Computed properties of Na2PtO3 (C2/m)

Na2PtO3 was modelled from Na2PdO3 (C2/m) by replacing Pd by Pt.

Method
Structure relaxed by PBEsol in the program VASP. Also run on that structure: G0W0@PBEsol (VASP). Relaxed separately: the machine-learned potential MACE-MPA-0.

Computing times, on virtual CPUs of a shared Intel Xeon server
Method | k-points | One run
PBEsol (VASP) | 6×6×5 | not given
r2SCAN (Quantum ESPRESSO) | 6×6×5 | 5.9 min on 16 CPUs
HSE06 (Quantum ESPRESSO) | 3×3×3 | 18 min on 16 CPUs
CAM-B3LYP (VASP) | 3×3×3 | not given
G0W0@PBEsol (VASP) | 4×4×3 | not given
QSGW (VASP) | 2×2×2 | not given
MACE-MPA-0 | n/a | under 1 s on 1 CPU
One run is the wall time to compute the 12-atom cell from scratch, at fixed geometry with those k-points, plus any analysis of its bands, orbitals and charges, which differs between methods. Semilocal runs correct the energies, forces and stresses of CAM-B3LYP (VASP) for a coarse k-mesh, and a single run's time leaves them out.

The G0W0@PBEsol k-mesh misses a band edge, which was reached by a step of 0.11 eV along the PBEsol bands. Spin-orbit coupling is left out of the properties listed below, though the crystal holds Pt.

Structure
Monoclinic, C2/m (No. 12), with a = 5.447 Å, b = 9.432 Å, c = 5.571 Å, β = 109.3°
O 4i (0.209, 0, 0.708), 8j (0.249, 0.181, 0.293)
Na 2a (0, 0, 0), 2d (0, 1/2, 1/2), 4g (0, 0.340, 0)
Pt 4h (0, 0.167, 1/2)

Properties
Band gap (eV): PBEsol gives 1.40, G0W0@PBEsol gives 2.95
Formation energy (eV/atom): PBEsol gives −1.234
Volume per atom (Å³): PBEsol gives 11.25, MACE-MPA-0 gives 11.82
Mean static permittivity: PBEsol gives 10.0
Bulk modulus (GPa): PBEsol gives 105, MACE-MPA-0 gives 87
Harmonic-mean electron mass (m_e): PBEsol gives 1.185

In PBEsol the gap is indirect; the valence edge is mainly O p and Pt d; the conduction edge is mainly Pt d and O p. QSGW tends to overestimate gaps. The self-consistent QSGW in the program VASP gives a band gap of 4.22 eV. CAM-B3LYP typically makes a semiconductor's gap 2.5 eV too wide. The hybrid CAM-B3LYP in the program VASP disagrees on the band gap, giving 6.39 eV.

Stability
At 0 K, PBEsol finds no imaginary vibration at the zone centre.